Relaxed structures: SiC

One point defect at a time was put into SiC: C interstitial; Si interstitial. The perfect cell has 32 atoms. Its lattice was held, and the atoms relaxed.

A neutral C interstitial in SiC (P63mc), 32-atom cell, relaxed in PBE (GPAW):
33
Lattice="6.1976 0 0 -3.0988 5.3673 0 0 0 10.1454" pbc="T T T"
Si 4.655 2.632 1.842
Si 0.01 5.33 1.831
Si 3.102 5.33 1.831
Si 1.556 2.673 1.887
C -0.007 1.74 2.429
C 3.119 1.74 2.429
C 1.556 4.499 2.43
C -1.543 4.425 2.46
Si -0.035 1.668 4.297
Si 3.147 1.668 4.297
Si -1.543 4.412 4.36
Si 1.556 4.47 4.358
C 1.556 2.589 4.542
C 4.655 2.609 5.02
C -3.062 5.314 5.006
C -0.024 5.314 5.006
C 1.556 3.216 5.777
Si 4.655 2.588 6.949
Si 0.016 5.271 6.92
Si 3.096 5.271 6.92
Si 1.556 2.601 7.393
C 1.556 0.77 7.609
C 4.655 0.8 7.555
C -0.067 3.518 7.667
C 3.179 3.518 7.667
Si 1.556 0.8 9.498
Si 4.655 0.82 9.465
Si -0.028 3.526 9.533
Si 3.14 3.526 9.533
C 1.556 2.624 10.104
C 4.655 2.6 10.127
C 0.006 5.31 10.107
C 3.106 5.31 10.107

A neutral Si interstitial in SiC (P63mc), 32-atom cell, relaxed in PBE (GPAW):
{"group": "P3m1", "cell": {"a": 6.198, "c": 10.145}, "sites": [["C", "1a", 0, 0, 0.7519], ["C", "1b", "1/3", "2/3", 0.2561], ["C", "1c", "2/3", "1/3", 0.5073], ["C", "1c", "2/3", "1/3", 0.998], ["C", "3d", 0.1673, 0.3346, 0.9959], ["C", "3d", 0.1697, 0.3394, 0.5069], ["C", "3d", 0.3383, 0.1692, 0.2504], ["C", "3d", 0.5002, 0.0005, 0.7522], ["Si", "1a", 0, 0, 0.3016], ["Si", "1a", 0, 0, 0.9381], ["Si", "1b", "1/3", "2/3", 0.4453], ["Si", "1c", "2/3", "1/3", 0.1805], ["Si", "1c", "2/3", "1/3", 0.6928], ["Si", "3d", 0.1673, 0.3346, 0.6925], ["Si", "3d", 0.18, 0.36, 0.1757], ["Si", "3d", 0.3356, 0.1678, 0.4496], ["Si", "3d", 0.5013, 0.0026, 0.9368]]}
